Relaxed structures: ZrGeTe4

Sheets with different numbers of (010) layers were taken from layered ZrGeTe4, stacked as in the bulk. Each sheet stands free in vacuum, and its atoms and in-plane lattice relaxed.

ZrGeTe4 (Cmc21), relaxed in PBE+D3(BJ):
{"group": "Cmc2_1", "cell": {"a": 3.973, "b": 15.658, "c": 10.927}, "sites": [["Ge", "4a", 0, 0.2285, 0.9626], ["Te", "4a", 0, 0.0112, 0.2424], ["Te", "4a", 0, 0.0994, 0.4631], ["Te", "4a", 0, 0.2811, 0.1996], ["Te", "4a", 0, 0.384, 0.4987], ["Zr", "4a", 0, 0.3503, 0.7724]]}

A sheet of ZrGeTe4 (Cmc21), 1 layer, relaxed in PBE+D3(BJ):
12
Lattice="3.9805 0 0 0 10.9077 0 0 0 20.5115" pbc="T T F"
Te 0 2.805 6.551
Te 0 0.384 7.879
Te 1.99 5.483 8.096
Zr 1.99 2.464 8.7
Te 1.99 8.75 9.782
Ge 0 5.867 9.872
Ge 1.99 0.413 10.64
Te 0 3.296 10.729
Zr 0 7.918 11.812
Te 0 0.029 12.416
Te 1.99 5.838 12.632
Te 1.99 8.259 13.96

A sheet of ZrGeTe4 (Cmc21), 2 layers, relaxed in PBE+D3(BJ):
24
Lattice="3.9807 0 0 0 10.914 0 0 0 29.1103" pbc="T T F"
Te 0 2.819 6.927
Te 0 0.391 8.242
Te 1.99 5.482 8.485
Zr 1.99 2.468 9.072
Te 1.99 8.739 10.154
Ge 0 5.87 10.259
Ge 1.99 0.406 10.981
Te 0 3.291 11.113
Zr 0 7.938 12.199
Te 0 0.018 12.742
Te 1.99 5.854 12.975
Te 1.99 8.26 14.368
Te 1.99 2.803 14.743
Te 1.99 0.397 16.135
Te 0 5.476 16.368
Zr 0 2.481 16.912
Te 0 8.748 17.997
Ge 1.99 5.863 18.129
Ge 0 0.413 18.852
Te 1.99 3.282 18.957
Zr 1.99 7.925 20.038
Te 1.99 0.025 20.625
Te 0 5.848 20.869
Te 0 8.276 22.184
